Al3InO4Cl4 (Fmm2)

Al3InO4Cl4 was built from InOCl (Pmmn) by replacing 75% of the In by Al in an ordered pattern.

Our DFT code relaxed the cell in r2SCAN+D3(BJ), with our DFT code's soft PAW datasets, plane waves to 500 eV, Gaussian smearing of 0.02 eV. A copy was also relaxed with the hybrid HSE06+D3(BJ) (our DFT code) and rVV10 (our DFT code).

Computing times, on virtual CPUs of a shared AMD EPYC server
Method | k-points | One run
r2SCAN+D3(BJ) (our DFT code) | 5×5×5 | 56 s on 1 CPU
rVV10 (our DFT code) | 5×5×5 | 40 s on 1 CPU
r2SCAN+D4 (VASP) | 5×5×5 | not given
HLE17 (VASP) | 5×5×5 | not given
DD-RSH-CAM (VASP) | 3×3×3 | not given
HSE06+D3(BJ) (our DFT code) | 3×3×3 | 60 s on 1 CPU
One run is the wall time to compute the 12-atom cell from scratch, at fixed geometry with those k-points, plus any analysis of its bands, orbitals and charges, which differs between methods. One run of DD-RSH-CAM (VASP) leaves out the run for its permittivity. Semilocal runs correct the energies, forces and stresses of HSE06+D3(BJ) (our DFT code) for a coarse k-mesh, and a single run's time leaves them out.

HSE06+D3(BJ) (our DFT code): In tests on layered crystals, this functional made a layer's own lattice about 1% too small, and put the layers about 3% too close. The HSE06+D3(BJ) k-mesh is coarse, which can put its gap about 0.05 eV off.

The crystal is orthorhombic (Fmm2). Its primitive cell in fractional coordinates:
a, b, c = 4.93, 4.93, 8.585 Å; α, β, γ = 104.63°, 104.63°, 96.92°
O 0.2901 0.7901 0.0566
O 0.7665 0.2665 0.0566
O 0.2395 0.222 0.9615
O 0.722 0.7395 0.9615
Cl 0.5547 0.0547 0.6669
Cl 0.1122 0.6122 0.6669
Cl 0.9141 0.9036 0.3177
Cl 0.4036 0.4141 0.3177
Al 0.0547 0.0547 0.1093
Al 0.5547 0.5547 0.1093
Al 0.4583 0.9583 0.9165
In 0.9297 0.4297 0.8595

At 0 K, r2SCAN+D3(BJ) finds no imaginary vibration at the zone centre. Its r2SCAN+D3(BJ) energy of mixing from InOCl and AlOCl in the Pmmn structure is +40 meV/atom.

Property | r2SCAN+D3(BJ) | HSE06+D3(BJ) | rVV10
Band gap (eV) | 5.00 | 5.96 | 3.76
Formation energy (eV/atom) | −2.390 | −2.271 | −2.261
Volume per atom (Å³) | 15.96 | 15.63 | 16.36
Bulk modulus (GPa) | n/a | 51 | 48
Harmonic-mean electron mass (m_e) | 0.481 | 0.446 | 0.423

In r2SCAN+D3(BJ) the gap is indirect; the valence edge is mainly Cl p. HLE17 in the program VASP disagrees on the harmonic-mean electron mass, giving 0.620 m_e. The hybrid DD-RSH-CAM in the program VASP disagrees on the band gap, giving 7.57 eV.